Relaxed structures: KLiCdO2

In KLiCdO2, every O atom was replaced by S or Se. Each began in the structure of KLiCdO2, and the atoms and the lattice relaxed within its symmetry.

KLiCdO2 (C2/m), relaxed in LDA (VASP):
{"group": "C2/m", "cell": {"a": 11.325, "b": 3.499, "c": 7.41, "beta": 100.36}, "sites": [["Cd", "4i", 0.0425, 0, 0.6972], ["K", "4i", 0.1764, 0.5, 0.1553], ["Li", "4i", 0.1873, 0.5, 0.5515], ["O", "4i", 0.1409, 0, 0.4366], ["O", "4i", 0.1411, 0.5, 0.8023]]}

KLiCdO2 (C2/m), relaxed in r2SCAN+rVV10 (VASP):
{"group": "C2/m", "cell": {"a": 11.47, "b": 3.55, "c": 7.518, "beta": 99.98}, "sites": [["Cd", "4i", 0.0419, 0, 0.6966], ["K", "4i", 0.176, 0.5, 0.1554], ["Li", "4i", 0.1873, 0.5, 0.5522], ["O", "4i", 0.1389, 0.5, 0.8018], ["O", "4i", 0.141, 0, 0.4388]]}

KLiCdO2 (C2/m), relaxed in r2SCAN50+SOC (our DFT code):
{"group": "C2/m", "cell": {"a": 11.323, "b": 3.535, "c": 7.48, "beta": 99.71}, "sites": [["Cd", "4i", 0.0441, 0, 0.6945], ["K", "4i", 0.1766, 0.5, 0.1557], ["Li", "4i", 0.1894, 0.5, 0.5517], ["O", "4i", 0.1348, 0.5, 0.8008], ["O", "4i", 0.1387, 0, 0.4397]]}

KLiCdS2 (C2/m), relaxed in PBEsol (our DFT code):
{"group": "C2/m", "cell": {"a": 13.116, "b": 4.165, "c": 8.95, "beta": 98.94}, "sites": [["Cd", "4i", 0.0551, 0, 0.6852], ["K", "4i", 0.1642, 0.5, 0.1649], ["Li", "4i", 0.1809, 0.5, 0.5578], ["S", "4i", 0.1314, 0.5, 0.8139], ["S", "4i", 0.1324, 0, 0.4261]]}

KLiCdS2 (C2/m), relaxed in r2SCAN (our DFT code):
{"group": "C2/m", "cell": {"a": 13.266, "b": 4.201, "c": 9.019, "beta": 98.92}, "sites": [["Cd", "4i", 0.0541, 0, 0.6853], ["K", "4i", 0.1653, 0.5, 0.1642], ["Li", "4i", 0.1819, 0.5, 0.5574], ["S", "4i", 0.1307, 0.5, 0.8125], ["S", "4i", 0.1325, 0, 0.4269]]}

KLiCdS2 (C2/m), relaxed in LDA (VASP):
{"group": "C2/m", "cell": {"a": 12.87, "b": 4.113, "c": 8.817, "beta": 98.68}, "sites": [["Cd", "4i", 0.0557, 0, 0.6879], ["K", "4i", 0.1641, 0.5, 0.1664], ["Li", "4i", 0.1804, 0.5, 0.5589], ["S", "4i", 0.133, 0, 0.4261], ["S", "4i", 0.1335, 0.5, 0.8179]]}

KLiCdS2 (C2/m), relaxed in r2SCAN+rVV10 (VASP):
{"group": "C2/m", "cell": {"a": 13.138, "b": 4.186, "c": 8.988, "beta": 98.7}, "sites": [["Cd", "4i", 0.0546, 0, 0.6863], ["K", "4i", 0.164, 0.5, 0.164], ["Li", "4i", 0.1804, 0.5, 0.5555], ["S", "4i", 0.1317, 0.5, 0.8142], ["S", "4i", 0.1331, 0, 0.4262]]}

KLiCdS2 (C2/m), relaxed in r2SCAN50+SOC (our DFT code):
{"group": "C2/m", "cell": {"a": 13.255, "b": 4.176, "c": 8.95, "beta": 99.04}, "sites": [["Cd", "4i", 0.0539, 0, 0.6847], ["K", "4i", 0.1673, 0.5, 0.1639], ["Li", "4i", 0.1829, 0.5, 0.5568], ["S", "4i", 0.1302, 0.5, 0.8108], ["S", "4i", 0.132, 0, 0.4268]]}

KLiCdSe2 (C2/m), relaxed in PBEsol (our DFT code):
{"group": "C2/m", "cell": {"a": 13.584, "b": 4.338, "c": 9.364, "beta": 98.84}, "sites": [["Cd", "4i", 0.0582, 0, 0.6837], ["K", "4i", 0.1611, 0.5, 0.1678], ["Li", "4i", 0.1786, 0.5, 0.5603], ["Se", "4i", 0.1317, 0, 0.4245], ["Se", "4i", 0.132, 0.5, 0.819]]}

KLiCdSe2 (C2/m), relaxed in r2SCAN (our DFT code):
{"group": "C2/m", "cell": {"a": 13.775, "b": 4.375, "c": 9.427, "beta": 98.85}, "sites": [["Cd", "4i", 0.0569, 0, 0.6835], ["K", "4i", 0.1628, 0.5, 0.1666], ["Li", "4i", 0.1799, 0.5, 0.5593], ["Se", "4i", 0.1312, 0.5, 0.8169], ["Se", "4i", 0.1317, 0, 0.4247]]}

KLiCdSe2 (C2/m), relaxed in LDA (VASP):
{"group": "C2/m", "cell": {"a": 13.309, "b": 4.282, "c": 9.226, "beta": 98.67}, "sites": [["Cd", "4i", 0.0592, 0, 0.6866], ["K", "4i", 0.1605, 0.5, 0.1694], ["Li", "4i", 0.178, 0.5, 0.5615], ["Se", "4i", 0.1323, 0, 0.4245], ["Se", "4i", 0.1343, 0.5, 0.8233]]}

KLiCdSe2 (C2/m), relaxed in r2SCAN+rVV10 (VASP):
{"group": "C2/m", "cell": {"a": 13.642, "b": 4.353, "c": 9.378, "beta": 98.75}, "sites": [["Cd", "4i", 0.0575, 0, 0.6853], ["K", "4i", 0.161, 0.5, 0.1671], ["Li", "4i", 0.1803, 0.5, 0.5604], ["Se", "4i", 0.1321, 0, 0.4249], ["Se", "4i", 0.1324, 0.5, 0.82]]}

KLiCdSe2 (C2/m), relaxed in r2SCAN50+SOC (our DFT code):
{"group": "C2/m", "cell": {"a": 13.774, "b": 4.344, "c": 9.351, "beta": 99.0}, "sites": [["Cd", "4i", 0.0564, 0, 0.6827], ["K", "4i", 0.1652, 0.5, 0.1659], ["Li", "4i", 0.1813, 0.5, 0.5585], ["Se", "4i", 0.1306, 0.5, 0.8146], ["Se", "4i", 0.1312, 0, 0.4246]]}
